Relaxed structures: Mg3Zn8Ga

One point defect at a time was put into Mg3Zn8Ga: Zn vacancy (site 5 of 6); B interstitial. The perfect cell has 36 atoms. Its lattice was held, and the atoms relaxed.

A neutral Zn vacancy (site 5 of 6) in Mg3Zn8Ga (Cm), 36-atom cell, relaxed in PBEsol:
35
Lattice="2.5677 -1.4825 -8.3625 -0.0001 -8.8981 0.0005 -7.7059 4.449 -0.0011" pbc="T T T"
Zn -2.558 -4.457 -7.865
Zn -5.125 -0.005 -7.866
Zn 0.048 -0.028 -7.846
Ga -5.187 -3.015 -7.363
Ga 0.017 -2.898 -7.362
Ga -2.545 1.469 -7.393
Zn 0.135 -7.524 -5.769
Zn -1.345 -5.292 -5.8
Zn 1.288 -5.192 -5.781
Zn -4.051 -5.1 -5.841
Zn -2.565 -2.968 -5.782
Zn -1.123 -0.804 -5.77
Zn -3.796 -0.638 -5.8
Zn -5.315 1.609 -5.842
Mg -0.007 -2.995 -4.253
Mg -5.116 -2.945 -4.253
Mg -2.569 1.483 -4.285
Zn -5.177 2.989 -3.751
Zn -0.012 -5.955 -3.727
Zn -2.555 -1.461 -3.728
Mg -2.588 -4.468 -3.18
Mg -5.131 0.026 -3.181
Mg 0.01 -0.006 -3.177
Zn -1.28 -6.69 -1.607
Zn -0.011 -4.456 -1.606
Zn -5.142 -4.44 -1.633
Zn -1.293 -2.253 -1.606
Zn -6.402 -2.203 -1.607
Zn -3.852 -2.211 -1.606
Zn -2.552 0.005 -1.608
Zn -6.432 2.224 -1.633
Zn -3.847 2.221 -1.616
Mg -2.571 -4.45 0.001
Mg -5.138 0.002 0
Mg -7.691 4.441 -0.022

A neutral B interstitial in Mg3Zn8Ga (Cm), 36-atom cell, relaxed in PBEsol:
37
Lattice="2.5677 -1.4825 -8.3625 -0.0001 -8.8981 0.0005 -7.7059 4.449 -0.0011" pbc="T T T"
Mg -0.118 -6.038 -8.311
Mg -2.535 -1.328 -8.311
Zn 0.182 -9.002 -7.93
Zn -2.635 -4.402 -7.889
Zn -5.211 0.035 -7.889
Ga -3.12 -7.095 -7.598
Ga -0.01 -3.03 -7.404
Ga -5.087 -2.925 -7.405
B -1.447 0.834 -7.047
Zn 0.118 -7.408 -5.751
Zn -1.293 -5.14 -5.785
Zn 1.23 -5.1 -5.789
Zn -2.676 -2.964 -5.789
Zn -3.9 -0.759 -5.786
Zn -1.232 -0.849 -5.752
Zn 1.33 -0.768 -5.753
Zn -3.827 -5.21 -5.733
Zn -5.108 1.47 -5.734
Mg -2.503 1.445 -4.452
Mg -5.164 -2.965 -4.256
Mg -0.015 -2.944 -4.255
Zn 0.006 -5.865 -3.716
Zn -2.624 -1.522 -3.717
Zn -5.125 2.959 -3.669
Mg -0.004 0.002 -3.201
Mg -2.601 -4.462 -3.139
Mg -5.142 0.034 -3.14
Zn -1.323 -6.67 -1.741
Zn -2.591 0.032 -1.741
Zn -5.195 -4.394 -1.648
Zn -0.075 -4.428 -1.587
Zn -6.448 -2.157 -1.623
Zn -3.909 -2.17 -1.588
Zn -1.356 -2.236 -1.623
Zn -6.498 2.247 -1.649
Zn -3.879 2.24 -1.548
Mg -0.139 0.08 -0.12
